Relaxed structures: Mg2AgO6I

The Mg and I atoms of Mg2AgO6I were arranged in different patterns on the sites that they share. All patterns used one cell of 20 atoms with 6 of these sites, and the atoms and the lattice relaxed.

Mg2AgO6I (R3), R3 order with 100% unlike pairs, relaxed in r2SCAN (VASP):
{"group": "R3", "cell": {"a": 5.294, "c": 14.49}, "sites": [["Ag", "3a", 0, 0, 0], ["I", "3a", 0, 0, 0.5329], ["Mg", "3a", 0, 0, 0.2145], ["Mg", "3a", 0, 0, 0.7321], ["O", "9b", 0.0005, 0.3054, 0.4653], ["O", "9b", 0.0872, 0.7198, 0.2824]]}

Mg2AgO6I (R3), R3 order with 100% unlike pairs, relaxed in PBEsol (VASP):
{"group": "R3", "cell": {"a": 5.3, "c": 14.471}, "sites": [["Ag", "3a", 0, 0, 0.0009], ["I", "3a", 0, 0, 0.5325], ["Mg", "3a", 0, 0, 0.2148], ["Mg", "3a", 0, 0, 0.7322], ["O", "9b", 0.0281, 0.3559, 0.1308], ["O", "9b", 0.0817, 0.7146, 0.2832]]}

Mg2AgO6I (R3), R3 order with 88% unlike pairs, relaxed in PBEsol (VASP):
{"group": "R3", "cell": {"a": 5.276, "c": 28.832}, "sites": [["Ag", "3a", 0, 0, 0.0076], ["Ag", "3a", 0, 0, 0.5001], ["I", "3a", 0, 0, 0.733], ["I", "3a", 0, 0, 0.8933], ["Mg", "3a", 0, 0, 0.1365], ["Mg", "3a", 0, 0, 0.239], ["Mg", "3a", 0, 0, 0.3934], ["Mg", "3a", 0, 0, 0.6326], ["O", "9b", 0.0003, 0.6903, 0.7674], ["O", "9b", 0.0461, 0.6831, 0.5985], ["O", "9b", 0.0712, 0.3349, 0.8578], ["O", "9b", 0.0905, 0.3624, 0.3571]]}

Mg2AgO6I (R3), R3 order with 62% unlike pairs, relaxed in r2SCAN (VASP):
{"group": "R3", "cell": {"a": 5.311, "c": 29.494}, "sites": [["Ag", "3a", 0, 0, 0.5154], ["Ag", "3a", 0, 0, 0.9547], ["I", "3a", 0, 0, 0.353], ["I", "3a", 0, 0, 0.7694], ["Mg", "3a", 0, 0, 0.1093], ["Mg", "3a", 0, 0, 0.2492], ["Mg", "3a", 0, 0, 0.6111], ["Mg", "3a", 0, 0, 0.8644], ["O", "9b", 0.005, 0.6345, 0.2353], ["O", "9b", 0.0173, 0.628, 0.4031], ["O", "9b", 0.0263, 0.2932, 0.8107], ["O", "9b", 0.0307, 0.4091, 0.9829]]}

Mg2AgO6I (R3), R3 order with 62% unlike pairs, relaxed in PBEsol (VASP):
{"group": "R3", "cell": {"a": 5.307, "c": 29.482}, "sites": [["Ag", "3a", 0, 0, 0.046], ["Ag", "3a", 0, 0, 0.4842], ["I", "3a", 0, 0, 0.2309], ["I", "3a", 0, 0, 0.6462], ["Mg", "3a", 0, 0, 0.1357], ["Mg", "3a", 0, 0, 0.3885], ["Mg", "3a", 0, 0, 0.7498], ["Mg", "3a", 0, 0, 0.8904], ["O", "9b", 0.0385, 0.6997, 0.0979], ["O", "9b", 0.0515, 0.7034, 0.9309], ["O", "9b", 0.0627, 0.3719, 0.856], ["O", "9b", 0.0693, 0.3647, 0.3505]]}

Mg2AgO6I (R3), R3 order with 25% unlike pairs, relaxed in r2SCAN (VASP):
{"group": "R3", "cell": {"a": 5.37, "c": 13.442}, "sites": [["Ag", "3a", 0, 0, 0.9748], ["I", "3a", 0, 0, 0.7217], ["Mg", "3a", 0, 0, 0.2226], ["Mg", "3a", 0, 0, 0.5094], ["O", "9b", 0.0273, 0.3053, 0.7991], ["O", "9b", 0.1015, 0.7337, 0.2989]]}

Mg2AgO6I (R3), R3 order with 25% unlike pairs, relaxed in PBEsol (VASP):
{"group": "R3", "cell": {"a": 5.378, "c": 13.469}, "sites": [["Ag", "3a", 0, 0, 0.9746], ["I", "3a", 0, 0, 0.7222], ["Mg", "3a", 0, 0, 0.2225], ["Mg", "3a", 0, 0, 0.5093], ["O", "9b", 0.0257, 0.3855, 0.4662], ["O", "9b", 0.0946, 0.727, 0.2984]]}
